Relaxed structures: SnSSe

In a sheet of SnSSe, every Sn atom was replaced by Zr or Pt. Each began in the structure of SnSSe, and the atoms and the in-plane lattice relaxed within its symmetry.

A sheet of SnSSe, relaxed in r2SCAN (VASP):
3
Lattice="3.7537 0 0 -1.8768 3.2508 0 0 0 16.0843" pbc="T T F"
Se 1.877 1.084 6.523
Sn 0 2.167 8.118
S 0 0 9.559

A sheet of SnSSe, relaxed in rSCAN (GPAW):
3
Lattice="3.7496 0 0 -1.8748 3.2473 0 0 0 16.0843" pbc="T T F"
Se 1.875 1.082 6.527
Sn 0 2.165 8.118
S 0 0 9.555

A sheet of ZrSSe, relaxed in r2SCAN (VASP):
3
Lattice="3.7501 0 0 -1.875 3.2477 0 0 0 16.1229" pbc="T T F"
Se 1.875 1.083 6.552
Zr 0 2.165 8.166
S 0 0 9.546

A sheet of ZrSSe, relaxed in rSCAN (GPAW):
3
Lattice="3.7443 0 0 -1.8721 3.2427 0 0 0 16.1229" pbc="T T F"
Se 1.872 1.081 6.555
Zr 0 2.162 8.167
S 0 0 9.542

A sheet of PtSSe, relaxed in LDA (VASP):
3
Lattice="3.5958 0 0 -1.7979 3.114 0 0 0 16.0128" pbc="T T F"
Se 1.798 1.038 6.751
Pt 0 2.076 8.078
S 0 0 9.268

A sheet of PtSSe, relaxed in rSCAN (GPAW):
3
Lattice="3.6205 0 0 -1.8102 3.1354 0 0 0 16.0128" pbc="T T F"
Se 1.81 1.045 6.729
Pt 0 2.09 8.074
S 0 0 9.293

A sheet of PtSSe, held on the lattice of SnSSe, relaxed in r2SCAN (VASP):
3
Lattice="3.7538 0 0 -1.8769 3.2509 0 0 0 16.0843" pbc="T T F"
Se 1.877 1.084 6.838
Pt 0 2.167 8.104
S 0 0 9.258

A sheet of PtSSe, held on the lattice of SnSSe, relaxed in PBEsol (GPAW):
3
Lattice="3.7199 0 0 -1.86 3.2216 0 0 0 16.0843" pbc="T T F"
Se 1.86 1.074 6.844
Pt 0 2.148 8.107
S 0 0 9.248

A sheet of PtSSe, held on the lattice of SnSSe, relaxed in LDA (VASP):
3
Lattice="3.7008 0 0 -1.8504 3.205 0 0 0 16.0843" pbc="T T F"
Se 1.85 1.068 6.849
Pt 0 2.137 8.108
S 0 0 9.242

A sheet of PtSSe, held on the lattice of SnSSe, relaxed in rSCAN (GPAW):
3
Lattice="3.7496 0 0 -1.8748 3.2473 0 0 0 16.0843" pbc="T T F"
Se 1.875 1.082 6.835
Pt 0 2.165 8.104
S 0 0 9.261
